Relaxed structures: PbGe2SeTe2

In PbGe2SeTe2, every Ge atom was replaced by Zn, Cd or Hg. Each began in the structure of PbGe2SeTe2, and the atoms and the lattice relaxed within its symmetry.

PbGe2SeTe2 (P3m1), relaxed in r2SCAN+rVV10 (our DFT code):
{"group": "P3m1", "cell": {"a": 4.218, "c": 10.882}, "sites": [["Ge", "1a", 0, 0, 0.3246], ["Ge", "1b", "1/3", "2/3", 0.0013], ["Pb", "1c", "2/3", "1/3", 0.6856], ["Se", "1a", 0, 0, 0.8288], ["Te", "1b", "1/3", "2/3", 0.4595], ["Te", "1c", "2/3", "1/3", 0.1372]]}

PbGe2SeTe2 (P3m1), relaxed in rVV10 (our DFT code):
{"group": "P3m1", "cell": {"a": 4.314, "c": 11.094}, "sites": [["Ge", "1a", 0, 0, 0.3272], ["Ge", "1b", "1/3", "2/3", 0.0002], ["Pb", "1c", "2/3", "1/3", 0.6846], ["Se", "1a", 0, 0, 0.8269], ["Te", "1b", "1/3", "2/3", 0.462], ["Te", "1c", "2/3", "1/3", 0.1362]]}

PbGe2SeTe2 (P3m1), relaxed in vdW-DF2 (VASP):
{"group": "P3m1", "cell": {"a": 4.415, "c": 12.04}, "sites": [["Ge", "1a", 0, 0, 0.3358], ["Ge", "1b", "1/3", "2/3", 0.0065], ["Pb", "1c", "2/3", "1/3", 0.69], ["Se", "1a", 0, 0, 0.817], ["Te", "1b", "1/3", "2/3", 0.4582], ["Te", "1c", "2/3", "1/3", 0.1296]]}

PbZn2SeTe2 (P3m1), unstable to distortion according to a learned potential, relaxed in r2SCAN+rVV10 (our DFT code):
{"group": "P3m1", "cell": {"a": 4.094, "c": 10.244}, "sites": [["Pb", "1c", "2/3", "1/3", 0.6679], ["Se", "1a", 0, 0, 0.8609], ["Te", "1b", "1/3", "2/3", 0.4647], ["Te", "1c", "2/3", "1/3", 0.1535], ["Zn", "1a", 0, 0, 0.3049], ["Zn", "1b", "1/3", "2/3", 0.985]]}

PbZn2SeTe2 (P3m1), unstable to distortion according to a learned potential, relaxed in rVV10 (our DFT code):
{"group": "P3m1", "cell": {"a": 4.187, "c": 10.429}, "sites": [["Pb", "1c", "2/3", "1/3", 0.668], ["Se", "1a", 0, 0, 0.8595], ["Te", "1b", "1/3", "2/3", 0.4666], ["Te", "1c", "2/3", "1/3", 0.1538], ["Zn", "1a", 0, 0, 0.3046], ["Zn", "1b", "1/3", "2/3", 0.9845]]}

PbCd2SeTe2 (P3m1), relaxed in r2SCAN+rVV10 (our DFT code):
{"group": "P3m1", "cell": {"a": 4.289, "c": 10.497}, "sites": [["Cd", "1a", 0, 0, 0.3133], ["Cd", "1b", "1/3", "2/3", 0.9827], ["Pb", "1c", "2/3", "1/3", 0.6698], ["Se", "1a", 0, 0, 0.8432], ["Te", "1b", "1/3", "2/3", 0.4779], ["Te", "1c", "2/3", "1/3", 0.1502]]}

PbCd2SeTe2 (P3m1), relaxed in rVV10 (our DFT code):
{"group": "P3m1", "cell": {"a": 4.372, "c": 10.674}, "sites": [["Cd", "1a", 0, 0, 0.3139], ["Cd", "1b", "1/3", "2/3", 0.9832], ["Pb", "1c", "2/3", "1/3", 0.6699], ["Se", "1a", 0, 0, 0.842], ["Te", "1b", "1/3", "2/3", 0.4781], ["Te", "1c", "2/3", "1/3", 0.15]]}

PbCd2SeTe2 (P3m1), relaxed in vdW-DF2 (VASP):
{"group": "P3m1", "cell": {"a": 4.508, "c": 11.016}, "sites": [["Cd", "1a", 0, 0, 0.3151], ["Cd", "1b", "1/3", "2/3", 0.9835], ["Pb", "1c", "2/3", "1/3", 0.67], ["Se", "1a", 0, 0, 0.8395], ["Te", "1b", "1/3", "2/3", 0.4793], ["Te", "1c", "2/3", "1/3", 0.1496]]}

PbHg2SeTe2 (P3m1), unstable to distortion according to a learned potential, relaxed in r2SCAN+rVV10 (our DFT code):
{"group": "P3m1", "cell": {"a": 4.308, "c": 10.441}, "sites": [["Hg", "1a", 0, 0, 0.3135], ["Hg", "1b", "1/3", "2/3", 0.9875], ["Pb", "1c", "2/3", "1/3", 0.6711], ["Se", "1a", 0, 0, 0.8356], ["Te", "1b", "1/3", "2/3", 0.4805], ["Te", "1c", "2/3", "1/3", 0.1489]]}

PbHg2SeTe2 (P3m1), unstable to distortion according to a learned potential, relaxed in rVV10 (our DFT code):
{"group": "P3m1", "cell": {"a": 4.401, "c": 10.686}, "sites": [["Hg", "1a", 0, 0, 0.3146], ["Hg", "1b", "1/3", "2/3", 0.9872], ["Pb", "1c", "2/3", "1/3", 0.6715], ["Se", "1a", 0, 0, 0.8337], ["Te", "1b", "1/3", "2/3", 0.4811], ["Te", "1c", "2/3", "1/3", 0.1489]]}

PbHg2SeTe2 (P3m1), unstable to distortion according to a learned potential, relaxed in vdW-DF2 (VASP):
{"group": "P3m1", "cell": {"a": 4.563, "c": 11.085}, "sites": [["Hg", "1a", 0, 0, 0.3178], ["Hg", "1b", "1/3", "2/3", 0.9892], ["Pb", "1c", "2/3", "1/3", 0.673], ["Se", "1a", 0, 0, 0.8269], ["Te", "1b", "1/3", "2/3", 0.482], ["Te", "1c", "2/3", "1/3", 0.1479]]}

PbCd2SeTe2 (P3m1), held on the lattice of PbGe2SeTe2, relaxed in r2SCAN+rVV10 (our DFT code):
{"group": "P3m1", "cell": {"a": 4.216, "c": 10.923}, "sites": [["Cd", "1a", 0, 0, 0.3121], ["Cd", "1b", "1/3", "2/3", 0.9826], ["Pb", "1c", "2/3", "1/3", 0.6684], ["Se", "1a", 0, 0, 0.8445], ["Te", "1b", "1/3", "2/3", 0.478], ["Te", "1c", "2/3", "1/3", 0.1514]]}

PbCd2SeTe2 (P3m1), held on the lattice of PbGe2SeTe2, relaxed in rVV10 (our DFT code):
{"group": "P3m1", "cell": {"a": 4.313, "c": 11.121}, "sites": [["Cd", "1a", 0, 0, 0.313], ["Cd", "1b", "1/3", "2/3", 0.9825], ["Pb", "1c", "2/3", "1/3", 0.6688], ["Se", "1a", 0, 0, 0.8431], ["Te", "1b", "1/3", "2/3", 0.4784], ["Te", "1c", "2/3", "1/3", 0.1511]]}

PbCd2SeTe2 (P3m1), held on the lattice of PbGe2SeTe2, relaxed in vdW-DF2 (VASP):
{"group": "P3m1", "cell": {"a": 4.415, "c": 12.031}, "sites": [["Cd", "1a", 0, 0, 0.2937], ["Cd", "1b", "1/3", "2/3", 0.962], ["Pb", "1c", "2/3", "1/3", 0.6545], ["Se", "1a", 0, 0, 0.8624], ["Te", "1b", "1/3", "2/3", 0.4956], ["Te", "1c", "2/3", "1/3", 0.1688]]}
